Relaxed structures: NbWSi4

Biaxial strain was applied to NbWSi4 in the (010) plane. Positive strain is tensile. Indices refer to the conventional cell of the ordered crystal (Amm2). The atoms and the rest of the lattice relaxed, so that the only stress is the imposed one.

NbWSi4 (Amm2), +0.75% biaxial strain in the (010) plane, relaxed in PBE (GPAW):
{"group": "Amm2", "cell": {"a": 4.169, "b": 3.269, "c": 12.856}, "sites": [["Nb", "2b", 0.5, 0, 0.8996], ["Si", "2a", 0, 0, 0.4413], ["Si", "2a", 0, 0, 0.7588], ["Si", "2b", 0.5, 0, 0.2319], ["Si", "2b", 0.5, 0, 0.5669], ["W", "2a", 0, 0, 0.1015]]}

NbWSi4 (Amm2), +1.5% biaxial strain in the (010) plane, relaxed in PBE (GPAW):
{"group": "Amm2", "cell": {"a": 4.2, "b": 3.245, "c": 12.951}, "sites": [["Nb", "2b", 0.5, 0, 0.8994], ["Si", "2a", 0, 0, 0.4417], ["Si", "2a", 0, 0, 0.7592], ["Si", "2b", 0.5, 0, 0.2314], ["Si", "2b", 0.5, 0, 0.5665], ["W", "2a", 0, 0, 0.1017]]}

NbWSi4 (Amm2), +2.25% biaxial strain in the (010) plane, relaxed in PBE (GPAW):
{"group": "Amm2", "cell": {"a": 4.231, "b": 3.218, "c": 13.047}, "sites": [["Nb", "2b", 0.5, 0, 0.1008], ["Si", "2a", 0, 0, 0.2404], ["Si", "2a", 0, 0, 0.5578], ["Si", "2b", 0.5, 0, 0.4339], ["Si", "2b", 0.5, 0, 0.7689], ["W", "2a", 0, 0, 0.8981]]}

NbWSi4 (Amm2), +2.25% biaxial strain in the (010) plane, other dimensions held, relaxed in PBE (GPAW):
{"group": "Amm2", "cell": {"a": 4.231, "b": 3.292, "c": 13.047}, "sites": [["Nb", "2b", 0.5, 0, 0.1005], ["Si", "2a", 0, 0, 0.2419], ["Si", "2a", 0, 0, 0.557], ["Si", "2b", 0.5, 0, 0.4339], ["Si", "2b", 0.5, 0, 0.7683], ["W", "2a", 0, 0, 0.8983]]}
